Relaxed structures: ThSbTe

Films of ThSbTe with (100) faces were cut to different thicknesses. Each has the bulk's composition, and bare surfaces. Indices refer to the conventional cell of the ordered crystal (P4/nmm). The in-plane lattice was held at the bulk's, and all atoms relaxed.

The (100) surface of ThSbTe (P4/nmm), 4.4 Å film, relaxed in r2SCAN:
6
Lattice="4.449 0 0 0 9.1763 0 0 0 15.1878" pbc="T T F"
Te 0 4.057 5.841
Sb 2.225 8.636 6.494
Th 2.225 2.548 7.479
Th 0 6.628 7.709
Sb 0 0.54 8.693
Te 2.225 5.119 9.347

The (100) surface of ThSbTe (P4/nmm), 4.4 Å film, relaxed in PBEsol:
6
Lattice="4.3761 0 0 0 9.0446 0 0 0 15.1878" pbc="T T F"
Te 0 4.107 5.806
Sb 2.188 8.498 6.569
Th 2.188 2.553 7.381
Th 0 6.492 7.807
Sb 0 0.547 8.619
Te 2.188 4.937 9.382

The (100) surface of ThSbTe (P4/nmm), 6.6 Å film, relaxed in r2SCAN:
9
Lattice="4.449 0 0 0 9.1763 0 0 0 17.3757" pbc="T T F"
Sb 2.225 9.055 6.433
Te 0 3.508 6.503
Th 0 6.666 6.766
Sb 0 0.039 8.688
Th 2.225 2.553 8.688
Te 2.225 5.766 8.688
Th 0 6.666 10.61
Te 0 3.508 10.873
Sb 2.225 9.055 10.942

The (100) surface of ThSbTe (P4/nmm), 6.6 Å film, relaxed in PBEsol:
9
Lattice="4.3761 0 0 0 9.0446 0 0 0 17.3757" pbc="T T F"
Te 0 3.438 6.532
Sb 2.188 8.951 6.469
Th 0 6.562 6.766
Sb 0 0.036 8.688
Th 2.188 2.514 8.688
Te 2.188 5.693 8.688
Th 0 6.562 10.61
Te 0 3.438 10.843
Sb 2.188 8.951 10.906

The (100) surface of ThSbTe (P4/nmm), 8.8 Å film, relaxed in r2SCAN:
12
Lattice="4.449 0 0 0 9.1763 0 0 0 19.5635" pbc="T T F"
Sb 2.225 8.829 6.247
Te 0 3.519 6.334
Th 0 6.7 6.84
Th 2.225 2.42 8.337
Sb 0 9.16 8.765
Te 2.225 5.757 8.943
Te 0 3.42 10.621
Sb 2.225 0.016 10.798
Th 0 6.757 11.227
Th 2.225 2.476 12.724
Te 2.225 5.657 13.23
Sb 0 0.347 13.316

The (100) surface of ThSbTe (P4/nmm), 8.8 Å film, relaxed in PBEsol:
12
Lattice="4.3761 0 0 0 9.0446 0 0 0 19.5635" pbc="T T F"
Sb 2.188 8.71 6.325
Te 0 3.428 6.373
Th 0 6.551 6.871
Th 2.188 2.385 8.389
Sb 0 9.022 8.757
Te 2.188 5.675 8.962
Te 0 3.369 10.602
Sb 2.188 0.023 10.807
Th 0 6.66 11.174
Th 2.188 2.494 12.693
Sb 0 0.334 13.239
Te 2.188 5.616 13.191

The (100) surface of ThSbTe (P4/nmm), 10.9 Å film, relaxed in r2SCAN:
15
Lattice="4.449 0 0 0 9.1763 0 0 0 21.7514" pbc="T T F"
Sb 2.225 8.887 6.171
Te 0 3.533 6.429
Th 0 6.747 6.722
Th 2.225 2.46 8.479
Sb 0 0.054 8.68
Te 2.225 5.75 8.807
Sb 2.225 0.092 10.876
Te 0 3.397 10.876
Th 0 6.816 10.876
Te 2.225 5.75 12.944
Sb 0 0.054 13.071
Th 2.225 2.46 13.272
Th 0 6.747 15.029
Te 0 3.533 15.323
Sb 2.225 8.887 15.581

The (100) surface of ThSbTe (P4/nmm), 10.9 Å film, relaxed in PBEsol:
15
Lattice="4.3761 0 0 0 9.0446 0 0 0 21.7514" pbc="T T F"
Sb 2.188 8.853 6.371
Te 0 3.443 6.47
Th 0 6.572 6.825
Th 2.188 2.46 8.543
Sb 0 0.057 8.684
Te 2.188 5.675 8.838
Sb 2.188 0.092 10.876
Te 0 3.344 10.876
Th 0 6.678 10.876
Te 2.188 5.675 12.913
Sb 0 0.057 13.068
Th 2.188 2.46 13.208
Th 0 6.572 14.927
Te 0 3.443 15.281
Sb 2.188 8.853 15.38
